Crystal record: PdSe2Br2Cl4 (P-1)

The starting structure is a calculated one from the Open Quantum Materials Database.

Method
We optimised the atoms and lattice with plane-wave r2SCAN+D3(BJ) in our DFT code, keeping the symmetry. For comparison we relaxed it with the hybrid HSE06+D3 (VASP) and rVV10 (our DFT code).

Computing times, on virtual CPUs of a shared Intel Xeon server
Method | k-points | One run
r2SCAN+D3(BJ) (our DFT code) | 5×4×3 | 2.6 min on 1 CPU
r2SCAN+D3(BJ) (GPAW) | 5×4×3 | not given
rVV10 (our DFT code) | 5×4×3 | 96 s on 1 CPU
r2SCAN+rVV10 (VASP) | 5×4×3 | not given
TASK (GPAW) | 5×4×3 | not given
HSE06+D3 (VASP) | 3×2×2 | not given
HISS+SOC (our DFT code) | 3×2×2 | 7.4 min on 2 CPUs
One run is the wall time to compute the 9-atom cell from scratch, at fixed geometry with those k-points, plus any analysis of its bands, orbitals and charges, which differs between methods. Semilocal runs correct the energies, forces and stresses of HSE06+D3 (VASP) for a coarse k-mesh, and a single run's time leaves them out.

The HSE06+D3 k-mesh misses a band edge, which was reached by a step of 0.23 eV along the r2SCAN+D3(BJ) bands. The formation energy's elemental references include the Br2 molecule. HSE06+D3 (VASP): In tests on layered crystals, this functional mostly had a layer's own lattice within 1%, but put the layers 2 to 3% too far apart. The HSE06+D3 k-mesh is coarse, which can put its gap about 0.1 eV off.

Structure
The crystal is triclinic, P-1 (No. 2), with a = 4.760 Å, b = 6.594 Å, c = 8.519 Å, α = 104.9°, β = 96.2°, γ = 95.9°. Its sites are Cl 2i (0.274, 0.176, 0.444), 2i (0.311, 0.119, 0.842); Se 2i (0.339, 0.241, 0.213); Br 2i (0.088, 0.533, 0.230); Pd 1a (0, 0, 0). Pd has 2 Cl at 2.32 and 2 Se at 2.41 Å.

Properties
Property | r2SCAN+D3(BJ) | HSE06+D3 | rVV10
Band gap (eV) | 1.70 | 2.72 | 1.22
Formation energy (eV/atom) | −0.488 | n/a | −0.497
Volume per atom (Å³) | 28.27 | 30.15 | 28.21
Bulk modulus (GPa) | n/a | n/a | 15
Harmonic-mean electron mass (m_e) | 1.372 | n/a | n/a
Harmonic-mean hole mass (m_e) | 1.56 | n/a | 1.52

In r2SCAN+D3(BJ) the gap is indirect; the valence edge is mainly Br p and Se p. The machine-learned potential PET-OMAD-S+D3(BJ) has no result, as it relaxes the crystal to another structure.

Stability
At 0 K, r2SCAN+D3(BJ) finds no imaginary vibration at the zone centre.